HfNb2TaSi4 (Pmm2)

HfNb2TaSi4 was modelled from TiNb2TaSi4 (Pmm2; itself made from TiSi by substitution) by replacing Ti by Hf.

PBE: plane-wave DFT (VASP), gave the structure
PET-MAD-S 1.6: machine-learned potential, relaxed for itself

Computing times, on virtual CPUs of a shared server
Method | k-points | One run
PBE (VASP) | 10×5×8 | 5.3 min on 1 CPU
SCAN (VASP) | 10×5×8 | 3.8 min on 4 CPUs
PET-MAD-S 1.6 | n/a | under 1 s on 1 CPU
One run is the wall time to compute the 8-atom cell from scratch, at fixed geometry with those k-points, plus any analysis of its bands, orbitals and charges, which differs between methods.

A machine-learned potential finds that this structure, once disturbed, distorts and gains at least 41 meV per atom. The density of states is a broadened average over interpolated bands, and can be 20% or more from the value at the Fermi level itself. The k-mesh alone can make changes of about 3% in the density of states, so its trend here is hardly resolved.

The crystal is orthorhombic (Pmm2). Its primitive cell in POSCAR format:
HfNb2TaSi4
1.0
3.5688 0 0
0 7.6848 0
0 0 4.7845
Si Hf Nb Ta
4 1 2 1
Direct
0 0.7513 0.5781
0 0.2487 0.5781
0.5 0.2442 0.0892
0.5 0.7558 0.0892
0 0.5 0.0173
0.5 0 0.5207
0 0 0.0183
0.5 0.5 0.515

At 0 K, PET-MAD-S 1.6 finds it unstable, with imaginary vibration at the zone centre (down to 59i cm⁻¹).

Formation energy (eV/atom): PBE gives −0.339, PET-MAD-S 1.6 gives −0.342
Volume per atom (Å³): PBE gives 16.40, PET-MAD-S 1.6 gives 16.36
Density of states at E_F (states/eV per atom): PBE gives 0.45

It has no band gap in PBE.